Relaxed structures: AgCuIn4

The amount of Ge in AgCuIn4 was varied, by putting it in place of one In atom in cells of 24 and 6 atoms. In each cell the atoms and the lattice relaxed.

Ge substituting for In in AgCuIn4 (I422), 6.25% Ge, relaxed in PBEsol:
24
Lattice="6.676 -0.0222 5.4585 6.6723 -0.0259 -5.4458 -0.0222 6.676 5.4585" pbc="T T T"
Ag 6.696 -0.015 -2.722
In 4.389 1.044 -1.374
In 7.725 2.259 -1.358
Ag 3.315 3.302 0.008
In 2.381 0.945 1.366
In 8.952 1.024 1.373
In 12.283 2.226 1.368
In 5.605 2.261 1.362
In 7.715 4.371 1.383
In 4.39 5.586 1.373
Ag 6.639 -0.022 2.713
Cu 3.337 3.322 2.738
Cu 10.017 3.379 2.719
In 4.388 1.054 4.099
In 7.717 2.251 4.103
In 5.583 4.411 4.143
In 12.241 4.371 4.06
In 2.25 5.614 4.092
In 8.932 5.587 4.119
Ag 3.326 3.363 5.478
Cu 6.575 6.636 5.485
Cu -0.018 6.665 5.453
In 7.728 4.369 6.836
Ge 4.401 5.578 6.825

Ge substituting for In in AgCuIn4 (I422), 25% Ge, relaxed in PBEsol:
6
Lattice="-0.0003 -0.0003 5.368 3.2853 3.2853 2.685 -3.3238 3.3235 2.684" pbc="T T T"
Ag -0.022 0.022 2.684
Ge 1.049 2.236 4.026
In -1.023 4.308 4.026
Cu -0.032 0.031 5.368
In -1.059 2.275 6.706
In 1.01 4.344 6.715
